Tetragonal ScZrV2P2 from first principles

This crystal was derived from ScZrV2Sb2 (I4mm) by replacing Sb by P.

How was it computed?
r2SCAN: meta-GGA DFT, gave the structure
HSE12s: hybrid DFT, relaxed for itself
PBEsol: plane-wave DFT, relaxed for itself
PET-OMAD-S: machine-learned potential, relaxed for itself

Computing times, on virtual CPUs of a shared AMD EPYC server
Method | k-points | One run
r2SCAN | 9×9×9 | 95 s on 1 CPU
PBEsol | 9×9×9 | 33 s on 1 CPU
r2SCAN+SOC | 9×9×9 | 1.7 min on 1 CPU
HSE12s | 7×7×7 | 45 s on 4 CPUs
PET-OMAD-S | n/a | under 1 s on 1 CPU
PBEsol+DMFT (w2dynamics) | 10×10×10 | not given
One run is the wall time to compute the 6-atom cell from scratch, at fixed geometry with those k-points, plus any analysis of its bands, orbitals and charges, which differs between methods. DMFT's k-points and times are for primitive cells, which can have fewer atoms, and one run covers its bands and all the iterations of its loop.

The formation energy's elemental references include orthorhombic P. HSE12s tends to make a metal's bands too wide and its moments too large, so a GGA is often nearer to measurement. HSE12s is a refit of the screened hybrid HSE06, with more exact exchange of half the range. The density of states is a broadened average over interpolated bands, and can be 20% or more from the value at the Fermi level itself.

Where are the atoms?
The crystal is tetragonal (I4mm). Its primitive cell in POSCAR format:
ScZrV2P2
1.0
0 -3.6411 0
-3.6411 0 0
1.8206 -1.8206 -6.9427
Sc V Zr P
1 2 1 2
Direct
0.9948 0.0052 0.0104
0.67 0.83 0.66
0.17 0.33 0.66
0.344 0.656 0.3121
0.5447 0.4553 0.9105
0.7968 0.2032 0.4063

What is known of its stability?
At 0 K, r2SCAN finds no imaginary vibration at the zone centre, though PET-OMAD-S finds it unstable, with imaginary vibration in a supercell of 24 atoms (down to 38i cm⁻¹).

What does the calculation predict?
Property | r2SCAN | HSE12s | PBEsol | PET-OMAD-S
Formation energy (eV/atom) | −1.219 | n/a | −1.191 | −1.168
Volume per atom (Å³) | 15.34 | 15.06 | 14.93 | 14.93
Bulk modulus (GPa) | n/a | n/a | 169 | 154
Density of states at E_F (states/eV per atom) | 0.39 | 0.31 | 0.40 | n/a
Shear modulus (GPa) | n/a | n/a | 101 | 74
Debye temperature from elasticity (K) | n/a | n/a | 571 | 492
Highest phonon at Γ (cm⁻¹) | 374 | n/a | 379 | 361

It has no band gap in r2SCAN. It has none in HSE12s either. Dynamical mean-field theory (PBEsol+DMFT in w2dynamics; U = 4.9 eV and J = 0.64 eV on V d; a static U of 2 eV on P p) describes the paramagnet at 600 K. Such results depend on U and J, and some true Mott insulators stay metals. The paramagnet is a Fermi liquid. It has a mass enhancement of 1.2 and no large unscreened d moment.